Relaxed structures: HfZrS4

In strained HfZrS4, one S atom in 16 (next to 3 Hf) was replaced by P or As. All runs used one cell of 24 atoms, in which the atoms and the lattice normal to the strained plane relaxed.

HfZrS4 (P-3m1), under +1.5% of biaxial strain in the (0001) plane, relaxed in PBE+D3(BJ) (GPAW):
{"group": "P-3m1", "cell": {"a": 3.67, "c": 11.394}, "sites": [["Hf", "1b", 0, 0, 0.5], ["S", "2d", "1/3", "2/3", 0.3747], ["S", "2d", "1/3", "2/3", 0.8736], ["Zr", "1a", 0, 0, 0]]}

P substituting for S (next to 3 Hf) in HfZrS4 (P-3m1), under +1.5% of biaxial strain in the (0001) plane, 1 in 16, spin-polarized, relaxed in PBE+D3(BJ) (GPAW):
{"group": "P3m1", "cell": {"a": 7.34, "c": 11.239}, "sites": [["Hf", "1c", "2/3", "1/3", 0.4983], ["Hf", "3d", 0.1656, 0.3313, 0.4989], ["P", "1a", 0, 0, 0.367], ["S", "1a", 0, 0, 0.872], ["S", "1b", "1/3", "2/3", 0.1276], ["S", "1b", "1/3", "2/3", 0.6262], ["S", "3d", 0.3292, 0.1646, 0.13], ["S", "3d", 0.3343, 0.1671, 0.6267], ["S", "3d", 0.5006, 0.0012, 0.3723], ["S", "3d", 0.5017, 0.0033, 0.8736], ["Zr", "1c", "2/3", "1/3", 0.0054], ["Zr", "3d", 0.1668, 0.3336, 0.9997]]}

As substituting for S (next to 3 Hf) in HfZrS4 (P-3m1), under +1.5% of biaxial strain in the (0001) plane, 1 in 16, spin-polarized, relaxed in PBE+D3(BJ) (GPAW):
{"group": "P3m1", "cell": {"a": 7.34, "c": 11.305}, "sites": [["As", "1a", 0, 0, 0.3555], ["Hf", "1c", "2/3", "1/3", 0.4989], ["Hf", "3d", 0.167, 0.334, 0.5018], ["S", "1a", 0, 0, 0.8719], ["S", "1b", "1/3", "2/3", 0.1263], ["S", "1b", "1/3", "2/3", 0.6283], ["S", "3d", 0.3282, 0.1641, 0.1289], ["S", "3d", 0.3341, 0.1671, 0.6271], ["S", "3d", 0.5002, 0.0003, 0.374], ["S", "3d", 0.5022, 0.0043, 0.8739], ["Zr", "1c", "2/3", "1/3", 0.0063], ["Zr", "3d", 0.167, 0.3339, 0.9986]]}
